Orthorhombic Mg2Be2S3Te from first principles

Mg2Be2S3Te was modelled from Cd2Hg2S3Te (Pmm2; itself made from CdS by substitution) by replacing Cd by Mg, then replacing Hg by Be.

How was it computed?
We optimised the atoms and lattice with plane-wave r2SCAN in VASP, keeping the symmetry. For comparison we relaxed it with PBEsol (GPAW), the machine-learned potential PET-OMat-S and TM (VASP).

Computing times, on virtual CPUs of a shared Intel Xeon server
Method | k-points | One run
r2SCAN (VASP) | 10×7×5 | not given
r2SCAN (GPAW) | 10×7×5 | 2.8 min on 6 CPUs
PBEsol (GPAW) | 10×7×5 | 3.4 min on 2 CPUs
r2SCAN+rVV10 (VASP) | 10×7×5 | not given
TM (VASP) | 10×7×5 | not given
HSE06 (VASP) | 8×6×4 | not given
PET-OMat-S | n/a | under 1 s on 1 CPU
One run is the wall time to compute the 8-atom cell from scratch, at fixed geometry with those k-points, plus any analysis of its bands, orbitals and charges, which differs between methods. HSE06 (VASP) takes its exact exchange from every second k-point along each axis.

A machine-learned potential finds that this structure, once disturbed, distorts and gains at least 273 meV per atom. The formation energy's elemental references include the S8 molecule. TM is Tao and Mo's meta-GGA, which comes from an expansion of the density matrix. The density of states is a broadened average over interpolated bands, and can be 20% or more from the value at the Fermi level itself.

Where are the atoms?
Orthorhombic, Pmmm (No. 47), with a = 3.517 Å, b = 5.474 Å, c = 7.158 Å
S 2r (0, 1/2, 0.257), 1d (1/2, 0, 1/2)
Mg 1f (1/2, 1/2, 0), 1h (1/2, 1/2, 1/2)
Te 1b (1/2, 0, 0)
Be 2q (0, 0, 0.285)

What is known of its stability?
At 0 K, PET-OMat-S finds it unstable, with imaginary vibration at the zone centre (down to 375i cm⁻¹).

What does the calculation predict?
Method | Formation energy (eV/atom) | Volume per atom (Å³) | Density of states at E_F (states/eV per atom)
r2SCAN | −0.813 | 17.23 | 0.09
PBEsol | −0.734 | 16.86 | 0.09
PET-OMat-S | −0.660 | 17.35 | n/a
TM | −0.743 | 16.82 | 0.09

It has no band gap in r2SCAN. It has none in HSE06 either.